Magnetic moments of Ca2Rh3Co2B4 (Fmmm)

The starting structure is that of Ca2Rh5B4 (Fmmm), with the Rh on one of its sites replaced by Co.

VASP relaxed the atoms and the lattice in PBE, with PBE PAW potentials (B, Ca_pv, Co, Rh_pv), a 520 eV cutoff, Gaussian smearing of 0.1 eV and 6×6×6 k-points along the computed cell's own vectors. The spins are collinear and spin–orbit coupling is left out, so no moment has an orbital part. An atom's moment is the part within a sphere round it, so the atoms' moments needn't add up to the cell's.

Computing times, on virtual CPUs of a shared server
Method | k-points | Work | Runs | Total CPU time
PBE (VASP) | 6×6×6 | 1 cell of 11 atoms, relaxed | 5 | 2.6 h
A total includes any relaxation, mostly from another method's geometry, and further runs for band edges, spin states, other properties or references, whose cells and meshes can differ.

The PBE formation energy is against the pure elements, each relaxed by the same method, and has no fitted corrections. In a test on known compounds, such values lay typically 0.05 eV per atom from measured enthalpies, and over 0.18 in one case of ten. It doesn't show whether the crystal is stable against other compounds.

The crystal is orthorhombic, Fmmm (No. 69), with a = 5.320 Å, b = 9.781 Å, c = 10.864 Å. These and the sites are of the conventional cell, and the computed one has 11 atoms.

Element | Site | Position | Spin moment in PBE (μB)
B | 16m | 0, 0.3368, 0.1374 | 0.00
Ca | 8i | 0, 0, 0.1465 | 0.00
Co | 8f | 1/4, 1/4, 1/4 | 0.00
Rh | 4b | 0, 0, 1/2 | 0.00
Rh | 8e | 1/4, 1/4, 0 | 0.00

Net spin moment of the 11-atom cell: PBE gives 0.00 μB
Formation energy: PBE gives −0.509 eV/atom
Volume: PBE gives 12.85 Å³ per atom

In PBE the state given has no atom with a moment of 0.1 μB or more, and no gap or one of under 0.1 eV. Its spins started with sizes of 2.5 μB on Co. The crystal was first relaxed from a start with parallel spins, and two other patterns of signs were then tried at that geometry. Both ended with much the same moments as the first. An order that wasn't tried may lie lower. The relaxation kept the symmetry of the atoms and their starting spins. Any distortions of under 0.02 Å were then averaged out.